Relaxed structures: Li3BaTa4O12

One point defect at a time was put into Li3BaTa4O12: Li vacancy; Ta vacancy. The perfect cell has 40 atoms. Its lattice was held, and the atoms relaxed.

Li3BaTa4O12 (Im-3), relaxed in r2SCAN:
{"group": "Im-3", "cell": {"a": 7.721}, "sites": [["Ba", "2a", 0, 0, 0], ["Li", "6b", 0, 0, 0.5], ["O", "24g", 0, 0.1974, 0.2954], ["Ta", "8c", 0.25, 0.25, 0.25]]}

Li3BaTa4O12 (Im-3), relaxed in PBEsol:
{"group": "Im-3", "cell": {"a": 7.701}, "sites": [["Ba", "2a", 0, 0, 0], ["Li", "6b", 0, 0, 0.5], ["O", "24g", 0, 0.1965, 0.2955], ["Ta", "8c", 0.25, 0.25, 0.25]]}

Li3BaTa4O12 (Im-3), relaxed in r2SCAN+rVV10:
{"group": "Im-3", "cell": {"a": 7.694}, "sites": [["Ba", "2a", 0, 0, 0], ["Li", "6b", 0, 0, 0.5], ["O", "24g", 0, 0.1959, 0.2967], ["Ta", "8c", 0.25, 0.25, 0.25]]}

A neutral Li vacancy in Li3BaTa4O12 (Im-3), 40-atom cell, relaxed in r2SCAN:
{"group": "Pmmm", "cell": {"a": 7.721, "b": 7.721, "c": 7.721}, "sites": [["Ba", "1a", 0, 0, 0], ["Ba", "1h", 0.5, 0.5, 0.5], ["Li", "1b", 0.5, 0, 0], ["Li", "1d", 0.5, 0, 0.5], ["Li", "1e", 0, 0.5, 0], ["Li", "1f", 0.5, 0.5, 0], ["Li", "1g", 0, 0.5, 0.5], ["O", "4u", 0, 0.21, 0.2837], ["O", "4v", 0.5, 0.302, 0.2053], ["O", "4w", 0.294, 0, 0.1977], ["O", "4x", 0.208, 0.5, 0.3041], ["O", "4y", 0.2023, 0.2954, 0], ["O", "4z", 0.3045, 0.2066, 0.5], ["Ta", "8A", 0.2493, 0.2496, 0.2513]]}

A neutral Li vacancy in Li3BaTa4O12 (Im-3), 40-atom cell, relaxed in PBEsol:
{"group": "Pmmm", "cell": {"a": 7.701, "b": 7.701, "c": 7.701}, "sites": [["Ba", "1a", 0, 0, 0], ["Ba", "1h", 0.5, 0.5, 0.5], ["Li", "1b", 0.5, 0, 0], ["Li", "1d", 0.5, 0, 0.5], ["Li", "1e", 0, 0.5, 0], ["Li", "1f", 0.5, 0.5, 0], ["Li", "1g", 0, 0.5, 0.5], ["O", "4u", 0, 0.2088, 0.284], ["O", "4v", 0.5, 0.3032, 0.2049], ["O", "4w", 0.2943, 0, 0.1966], ["O", "4x", 0.2077, 0.5, 0.3053], ["O", "4y", 0.2013, 0.2959, 0], ["O", "4z", 0.3057, 0.2063, 0.5], ["Ta", "8A", 0.2494, 0.2496, 0.2513]]}

A neutral Li vacancy in Li3BaTa4O12 (Im-3), 40-atom cell, relaxed in r2SCAN+rVV10:
{"group": "Pmmm", "cell": {"a": 7.694, "b": 7.694, "c": 7.694}, "sites": [["Ba", "1a", 0, 0, 0], ["Ba", "1h", 0.5, 0.5, 0.5], ["Li", "1b", 0.5, 0, 0], ["Li", "1d", 0.5, 0, 0.5], ["Li", "1e", 0, 0.5, 0], ["Li", "1f", 0.5, 0.5, 0], ["Li", "1g", 0, 0.5, 0.5], ["O", "4u", 0, 0.2078, 0.2856], ["O", "4v", 0.5, 0.3037, 0.204], ["O", "4w", 0.2956, 0, 0.1961], ["O", "4x", 0.2065, 0.5, 0.3056], ["O", "4y", 0.2005, 0.2967, 0], ["O", "4z", 0.3062, 0.2052, 0.5], ["Ta", "8A", 0.2493, 0.2495, 0.2514]]}
